Computed properties of Ta5C2N3 (R-3m)

This crystal was built from Nb5C2N3 (R-3m; itself made from NbN by substitution) by replacing Nb by Ta.

The geometry is from PBE (VASP, 520 eV cutoff) under symmetry constraints. Values from the machine-learned potential PET-OMat-S follow a separate relaxation.

Computing times, on virtual CPUs of a shared server
Method | k-points | One run
PBE (VASP) | 12×12×12 | 2.4 min on 8 CPUs
r2SCAN (VASP) | 12×12×12 | 6.1 min on 8 CPUs
PET-OMat-S | n/a | under 1 s on 1 CPU
One run is the wall time to compute the 10-atom cell from scratch, at fixed geometry with those k-points, plus any analysis of its bands, orbitals and charges, which differs between methods.

A machine-learned potential finds that this structure, once disturbed, distorts and gains at least 36 meV per atom. The density of states is a broadened average over interpolated bands, and can be 20% or more from the value at the Fermi level itself. The formation energy's elemental references include diamond-cubic C.

{"space_group": "R-3m (No. 166, hexagonal axes)", "abc_angstrom": [3.151, 3.151, 38.35], "angles": [90, 90, 120], "sites": [["C", "6c", 0, 0, 0.2007], ["N", "6c", 0, 0, 0.3985], ["N", "3a", 0, 0, 0], ["Ta", "6c", 0, 0, 0.3012], ["Ta", "6c", 0, 0, 0.1004], ["Ta", "3b", 0, 0, 0.5]]}

Method | Formation energy (eV/atom) | Volume per atom (Å³) | Bulk modulus (GPa) | Density of states at E_F (states/eV per atom)
PBE | −0.777 | 10.99 | n/a | 0.39
PET-OMat-S | −0.801 | 11.01 | 299 | n/a

It has no band gap in PBE, and the states at the Fermi level are mainly Ta d.

At 0 K, PET-OMat-S finds it unstable, with imaginary vibration in a supercell of 40 atoms (down to 185i cm⁻¹).